Relaxed structures: C8H4N2S2

Hydrostatic pressure was applied to C8H4N2S2. The atoms and the lattice relaxed at each pressure.

C8H4N2S2 (P21/c), relaxed in HSE06+D3 (VASP):
{"group": "P2_1/c", "cell": {"a": 3.994, "b": 15.951, "c": 7.201, "beta": 122.41}, "sites": [["C", "4e", 0.161, 0.699, 0.9102], ["C", "4e", 0.1866, 0.0327, 0.2936], ["C", "4e", 0.1993, 0.5508, 0.8489], ["C", "4e", 0.4921, 0.0839, 0.4469], ["H", "4e", 0.0498, 0.5585, 0.3606], ["H", "4e", 0.0652, 0.7364, 0.391], ["N", "4e", 0.4734, 0.6684, 0.081], ["S", "4e", 0.1247, 0.1304, 0.8027]]}

C8H4N2S2 (P21/c), relaxed in r2SCAN+D4 (our DFT code):
{"group": "P2_1/c", "cell": {"a": 3.865, "b": 15.884, "c": 7.016, "beta": 120.56}, "sites": [["C", "4e", 0.1743, 0.7016, 0.9167], ["C", "4e", 0.1847, 0.0317, 0.2917], ["C", "4e", 0.2019, 0.5521, 0.8498], ["C", "4e", 0.4875, 0.0844, 0.4441], ["H", "4e", 0.0529, 0.5569, 0.3635], ["H", "4e", 0.0831, 0.7332, 0.3997], ["N", "4e", 0.4841, 0.6693, 0.0868], ["S", "4e", 0.1192, 0.1335, 0.8008]]}

C8H4N2S2 (P21/c), at 1.5 GPa, relaxed in HSE06+D3 (VASP):
{"group": "P2_1/c", "cell": {"a": 3.755, "b": 15.894, "c": 6.847, "beta": 121.32}, "sites": [["C", "4e", 0.1636, 0.7008, 0.9152], ["C", "4e", 0.1728, 0.0311, 0.2841], ["C", "4e", 0.1924, 0.5524, 0.8452], ["C", "4e", 0.4859, 0.0838, 0.441], ["H", "4e", 0.0677, 0.7342, 0.3972], ["H", "4e", 0.0752, 0.5558, 0.3768], ["N", "4e", 0.484, 0.6685, 0.0918], ["S", "4e", 0.1352, 0.1337, 0.8092]]}

C8H4N2S2 (P21/c), at 1.5 GPa, relaxed in rVV10 (our DFT code):
{"group": "P2_1/c", "cell": {"a": 3.688, "b": 15.96, "c": 6.717, "beta": 120.35}, "sites": [["C", "4e", 0.1685, 0.0308, 0.2809], ["C", "4e", 0.1686, 0.7027, 0.9166], ["C", "4e", 0.1906, 0.553, 0.8432], ["C", "4e", 0.4833, 0.0842, 0.4397], ["H", "4e", 0.0737, 0.732, 0.3988], ["H", "4e", 0.0825, 0.5555, 0.3819], ["N", "4e", 0.4906, 0.6693, 0.0949], ["S", "4e", 0.1407, 0.1355, 0.8149]]}

C8H4N2S2 (P21/c), at 1.5 GPa, relaxed in r2SCAN+D3(BJ) (our DFT code):
{"group": "P2_1/c", "cell": {"a": 3.677, "b": 15.837, "c": 6.689, "beta": 119.78}, "sites": [["C", "4e", 0.1714, 0.0307, 0.2828], ["C", "4e", 0.176, 0.7031, 0.9184], ["C", "4e", 0.1949, 0.5533, 0.8454], ["C", "4e", 0.4817, 0.0844, 0.4395], ["H", "4e", 0.0775, 0.5551, 0.3784], ["H", "4e", 0.0851, 0.7314, 0.4016], ["N", "4e", 0.4936, 0.6695, 0.0946], ["S", "4e", 0.1305, 0.136, 0.8093]]}

C8H4N2S2 (P21/c), at 1.5 GPa, relaxed in r2SCAN+D4 (our DFT code):
{"group": "P2_1/c", "cell": {"a": 3.687, "b": 15.827, "c": 6.712, "beta": 119.83}, "sites": [["C", "4e", 0.1728, 0.0308, 0.2834], ["C", "4e", 0.1746, 0.7029, 0.9183], ["C", "4e", 0.1952, 0.5531, 0.8458], ["C", "4e", 0.4829, 0.0844, 0.4398], ["H", "4e", 0.075, 0.5553, 0.3774], ["H", "4e", 0.083, 0.7316, 0.4014], ["N", "4e", 0.4916, 0.6695, 0.0941], ["S", "4e", 0.1302, 0.1357, 0.8086]]}

C8H4N2S2 (P21/c), at 3 GPa, relaxed in HSE06+D3 (VASP):
{"group": "P2_1/c", "cell": {"a": 3.629, "b": 15.843, "c": 6.621, "beta": 120.6}, "sites": [["C", "4e", 0.1629, 0.0304, 0.2789], ["C", "4e", 0.1703, 0.7022, 0.916], ["C", "4e", 0.1892, 0.5533, 0.8425], ["C", "4e", 0.4797, 0.084, 0.4384], ["H", "4e", 0.0761, 0.7324, 0.3981], ["H", "4e", 0.0935, 0.5547, 0.3853], ["N", "4e", 0.4952, 0.6689, 0.0963], ["S", "4e", 0.1389, 0.1357, 0.8143]]}

C8H4N2S2 (P21/c), at 3 GPa, relaxed in rVV10 (our DFT code):
{"group": "P2_1/c", "cell": {"a": 3.587, "b": 15.899, "c": 6.558, "beta": 119.79}, "sites": [["C", "4e", 0.162, 0.0305, 0.2771], ["C", "4e", 0.1684, 0.7036, 0.9166], ["C", "4e", 0.1868, 0.5535, 0.8411], ["C", "4e", 0.4811, 0.0844, 0.4379], ["H", "4e", 0.0733, 0.7308, 0.3986], ["H", "4e", 0.0948, 0.555, 0.3881], ["N", "4e", 0.4942, 0.6697, 0.0979], ["S", "4e", 0.1465, 0.1366, 0.8192]]}

C8H4N2S2 (P21/c), at 3 GPa, relaxed in r2SCAN+D3(BJ) (our DFT code):
{"group": "P2_1/c", "cell": {"a": 3.575, "b": 15.794, "c": 6.52, "beta": 119.41}, "sites": [["C", "4e", 0.1637, 0.0303, 0.278], ["C", "4e", 0.1747, 0.7037, 0.9183], ["C", "4e", 0.1901, 0.5537, 0.8427], ["C", "4e", 0.4793, 0.0845, 0.4373], ["H", "4e", 0.0831, 0.7305, 0.4012], ["H", "4e", 0.0918, 0.5545, 0.3863], ["N", "4e", 0.4972, 0.6697, 0.0981], ["S", "4e", 0.1384, 0.1369, 0.8147]]}

C8H4N2S2 (P21/c), at 3 GPa, relaxed in r2SCAN+D4 (our DFT code):
{"group": "P2_1/c", "cell": {"a": 3.584, "b": 15.769, "c": 6.532, "beta": 119.33}, "sites": [["C", "4e", 0.1654, 0.0305, 0.2789], ["C", "4e", 0.174, 0.7038, 0.9178], ["C", "4e", 0.1908, 0.5536, 0.8431], ["C", "4e", 0.4805, 0.0846, 0.438], ["H", "4e", 0.0821, 0.7304, 0.4005], ["H", "4e", 0.089, 0.5549, 0.3847], ["N", "4e", 0.4956, 0.6699, 0.0972], ["S", "4e", 0.1374, 0.1368, 0.814]]}

C8H4N2S2 (P21/c), at 4.5 GPa, relaxed in HSE06+D3 (VASP):
{"group": "P2_1/c", "cell": {"a": 3.54, "b": 15.788, "c": 6.483, "beta": 120.11}, "sites": [["C", "4e", 0.1577, 0.0301, 0.2753], ["C", "4e", 0.1677, 0.7029, 0.9168], ["C", "4e", 0.1853, 0.5537, 0.8408], ["C", "4e", 0.4787, 0.0841, 0.4365], ["H", "4e", 0.0724, 0.7315, 0.3989], ["H", "4e", 0.103, 0.5542, 0.3914], ["N", "4e", 0.4963, 0.6692, 0.0996], ["S", "4e", 0.1456, 0.1366, 0.8178]]}

C8H4N2S2 (P21/c), at 4.5 GPa, relaxed in rVV10 (our DFT code):
{"group": "P2_1/c", "cell": {"a": 3.518, "b": 15.837, "c": 6.439, "beta": 119.41}, "sites": [["C", "4e", 0.1574, 0.0303, 0.2741], ["C", "4e", 0.1656, 0.7042, 0.9173], ["C", "4e", 0.1831, 0.5538, 0.8398], ["C", "4e", 0.4806, 0.0845, 0.4362], ["H", "4e", 0.0696, 0.7299, 0.3993], ["H", "4e", 0.1037, 0.5548, 0.3929], ["N", "4e", 0.4947, 0.67, 0.1008], ["S", "4e", 0.1527, 0.1374, 0.822]]}

C8H4N2S2 (P21/c), at 4.5 GPa, relaxed in r2SCAN+D3(BJ) (our DFT code):
{"group": "P2_1/c", "cell": {"a": 3.503, "b": 15.706, "c": 6.397, "beta": 118.85}, "sites": [["C", "4e", 0.16, 0.0305, 0.2756], ["C", "4e", 0.1716, 0.7047, 0.917], ["C", "4e", 0.1868, 0.554, 0.841], ["C", "4e", 0.4794, 0.0848, 0.4366], ["H", "4e", 0.079, 0.7292, 0.3992], ["H", "4e", 0.0991, 0.5548, 0.39], ["N", "4e", 0.4967, 0.6705, 0.0992], ["S", "4e", 0.1441, 0.1376, 0.8184]]}

C8H4N2S2 (P21/c), at 4.5 GPa, relaxed in r2SCAN+D4 (our DFT code):
{"group": "P2_1/c", "cell": {"a": 3.51, "b": 15.691, "c": 6.406, "beta": 118.85}, "sites": [["C", "4e", 0.161, 0.0306, 0.2761], ["C", "4e", 0.1718, 0.7047, 0.9165], ["C", "4e", 0.1874, 0.5539, 0.8412], ["C", "4e", 0.4797, 0.0849, 0.4371], ["H", "4e", 0.0793, 0.7292, 0.3985], ["H", "4e", 0.0976, 0.555, 0.3891], ["N", "4e", 0.4965, 0.6706, 0.0985], ["S", "4e", 0.1431, 0.1375, 0.8181]]}

C8H4N2S2 (P21/c), at 6 GPa, relaxed in HSE06+D3 (VASP):
{"group": "P2_1/c", "cell": {"a": 3.473, "b": 15.725, "c": 6.365, "beta": 119.65}, "sites": [["C", "4e", 0.153, 0.03, 0.2727], ["C", "4e", 0.1687, 0.7038, 0.9164], ["C", "4e", 0.1829, 0.5541, 0.8391], ["C", "4e", 0.4767, 0.0844, 0.4355], ["H", "4e", 0.0736, 0.7303, 0.3984], ["H", "4e", 0.1117, 0.5541, 0.3956], ["N", "4e", 0.4999, 0.6697, 0.1013], ["S", "4e", 0.1489, 0.1375, 0.8209]]}

C8H4N2S2 (P21/c), at 6 GPa, relaxed in r2SCAN+D4 (our DFT code):
{"group": "P2_1/c", "cell": {"a": 3.45, "b": 15.646, "c": 6.307, "beta": 118.53}, "sites": [["C", "4e", 0.1568, 0.0305, 0.2736], ["C", "4e", 0.1704, 0.7052, 0.9164], ["C", "4e", 0.1845, 0.5542, 0.8398], ["C", "4e", 0.4788, 0.085, 0.4358], ["H", "4e", 0.0775, 0.7285, 0.3982], ["H", "4e", 0.1057, 0.5548, 0.3932], ["N", "4e", 0.4977, 0.6708, 0.1005], ["S", "4e", 0.1478, 0.1381, 0.821]]}
